Relaxed structures: GaAlN2

Biaxial strain was applied to GaAlN2 in the (110) plane. Positive strain is tensile. Indices refer to the conventional cell of the ordered crystal (P-4m2). On the cubic axes of the simpler crystal in which Al and Ga aren't told apart, (110) is of the type {100}. The atoms and the rest of the lattice relaxed, so that the only stress is the imposed one.

GaAlN2 (P-4m2), -1.5% biaxial strain in the (110) plane, relaxed in PBEsol (VASP):
{"group": "C222", "cell": {"a": 4.377, "b": 4.514, "c": 4.356}, "sites": [["Al", "2c", 0, 0.5, 0.5], ["Ga", "2a", 0, 0, 0], ["N", "4k", 0.25, 0.25, 0.7395]]}

GaAlN2 (P-4m2), +1.5% biaxial strain in the (110) plane, relaxed in PBEsol (VASP):
{"group": "C222", "cell": {"a": 4.369, "b": 4.51, "c": 4.489}, "sites": [["Al", "2c", 0, 0.5, 0.5], ["Ga", "2a", 0, 0, 0], ["N", "4k", 0.25, 0.25, 0.26]]}

GaAlN2 (P-4m2), +3% biaxial strain in the (110) plane, relaxed in PBEsol (VASP):
{"group": "C222", "cell": {"a": 4.29, "b": 4.577, "c": 4.555}, "sites": [["Al", "2c", 0, 0.5, 0.5], ["Ga", "2a", 0, 0, 0], ["N", "4k", 0.25, 0.25, 0.2597]]}

GaAlN2 (P-4m2), +3% biaxial strain in the (110) plane, other dimensions held, relaxed in PBEsol (VASP):
{"group": "C222", "cell": {"a": 4.443, "b": 4.577, "c": 4.555}, "sites": [["Al", "2c", 0, 0.5, 0.5], ["Ga", "2a", 0, 0, 0], ["N", "4k", 0.25, 0.25, 0.2601]]}
